Relaxed structures: ZrTi2N3

A uniaxial stress strained ZrTi2N3 along [0001]. Positive strain is tensile. Indices refer to the conventional cell of the ordered crystal (P-3m1). On the cubic axes of the simpler crystal in which Ti and Zr aren't told apart, [0001] is of the type <111>. The atoms and the rest of the lattice relaxed, so that the only stress is the imposed one.

ZrTi2N3 (P-3m1), relaxed in rev-vdW-DF2 (CP2K):
{"group": "P-3m1", "cell": {"a": 3.087, "c": 7.559}, "sites": [["N", "1b", 0, 0, 0.5], ["N", "2d", "1/3", "2/3", 0.8159], ["Ti", "2d", "1/3", "2/3", 0.3416], ["Zr", "1a", 0, 0, 0]]}

ZrTi2N3 (P-3m1), -1.5% uniaxial strain along [0001], relaxed in PBE (ABINIT):
{"group": "P-3m1", "cell": {"a": 3.105, "c": 7.452}, "sites": [["N", "1b", 0, 0, 0.5], ["N", "2d", "1/3", "2/3", 0.8176], ["Ti", "2d", "1/3", "2/3", 0.3419], ["Zr", "1a", 0, 0, 0]]}

ZrTi2N3 (P-3m1), -1.5% uniaxial strain along [0001], relaxed in rev-vdW-DF2 (CP2K):
{"group": "P-3m1", "cell": {"a": 3.102, "c": 7.445}, "sites": [["N", "1b", 0, 0, 0.5], ["N", "2d", "1/3", "2/3", 0.8165], ["Ti", "2d", "1/3", "2/3", 0.3422], ["Zr", "1a", 0, 0, 0]]}

ZrTi2N3 (P-3m1), -0.75% uniaxial strain along [0001], relaxed in PBE (ABINIT):
{"group": "P-3m1", "cell": {"a": 3.098, "c": 7.509}, "sites": [["N", "1b", 0, 0, 0.5], ["N", "2d", "1/3", "2/3", 0.8174], ["Ti", "2d", "1/3", "2/3", 0.3417], ["Zr", "1a", 0, 0, 0]]}

ZrTi2N3 (P-3m1), -0.75% uniaxial strain along [0001], relaxed in rev-vdW-DF2 (CP2K):
{"group": "P-3m1", "cell": {"a": 3.094, "c": 7.502}, "sites": [["N", "1b", 0, 0, 0.5], ["N", "2d", "1/3", "2/3", 0.8163], ["Ti", "2d", "1/3", "2/3", 0.3419], ["Zr", "1a", 0, 0, 0]]}

ZrTi2N3 (P-3m1), +0.75% uniaxial strain along [0001], relaxed in PBE (ABINIT):
{"group": "P-3m1", "cell": {"a": 3.085, "c": 7.623}, "sites": [["N", "1b", 0, 0, 0.5], ["N", "2d", "1/3", "2/3", 0.8168], ["Ti", "2d", "1/3", "2/3", 0.3412], ["Zr", "1a", 0, 0, 0]]}

ZrTi2N3 (P-3m1), +0.75% uniaxial strain along [0001], relaxed in rev-vdW-DF2 (CP2K):
{"group": "P-3m1", "cell": {"a": 3.08, "c": 7.615}, "sites": [["N", "1b", 0, 0, 0.5], ["N", "2d", "1/3", "2/3", 0.8156], ["Ti", "2d", "1/3", "2/3", 0.3414], ["Zr", "1a", 0, 0, 0]]}

ZrTi2N3 (P-3m1), +1.5% uniaxial strain along [0001], relaxed in PBE (ABINIT):
{"group": "P-3m1", "cell": {"a": 3.078, "c": 7.679}, "sites": [["N", "1b", 0, 0, 0.5], ["N", "2d", "1/3", "2/3", 0.8164], ["Ti", "2d", "1/3", "2/3", 0.341], ["Zr", "1a", 0, 0, 0]]}

ZrTi2N3 (P-3m1), +1.5% uniaxial strain along [0001], relaxed in PBEsol (GPAW):
{"group": "P-3m1", "cell": {"a": 3.049, "c": 7.606}, "sites": [["N", "1b", 0, 0, 0.5], ["N", "2d", "1/3", "2/3", 0.8171], ["Ti", "2d", "1/3", "2/3", 0.3408], ["Zr", "1a", 0, 0, 0]]}

ZrTi2N3 (P-3m1), +1.5% uniaxial strain along [0001], relaxed in rev-vdW-DF2 (CP2K):
{"group": "P-3m1", "cell": {"a": 3.074, "c": 7.672}, "sites": [["N", "1b", 0, 0, 0.5], ["N", "2d", "1/3", "2/3", 0.8153], ["Ti", "2d", "1/3", "2/3", 0.3413], ["Zr", "1a", 0, 0, 0]]}

ZrTi2N3 (P-3m1), +1.5% uniaxial strain along [0001], other dimensions held, relaxed in PBE (ABINIT):
{"group": "P-3m1", "cell": {"a": 3.091, "c": 7.679}, "sites": [["N", "1b", 0, 0, 0.5], ["N", "2d", "1/3", "2/3", 0.8169], ["Ti", "2d", "1/3", "2/3", 0.341], ["Zr", "1a", 0, 0, 0]]}

ZrTi2N3 (P-3m1), +1.5% uniaxial strain along [0001], other dimensions held, relaxed in rev-vdW-DF2 (CP2K):
{"group": "P-3m1", "cell": {"a": 3.088, "c": 7.672}, "sites": [["N", "1b", 0, 0, 0.5], ["N", "2d", "1/3", "2/3", 0.8157], ["Ti", "2d", "1/3", "2/3", 0.3413], ["Zr", "1a", 0, 0, 0]]}
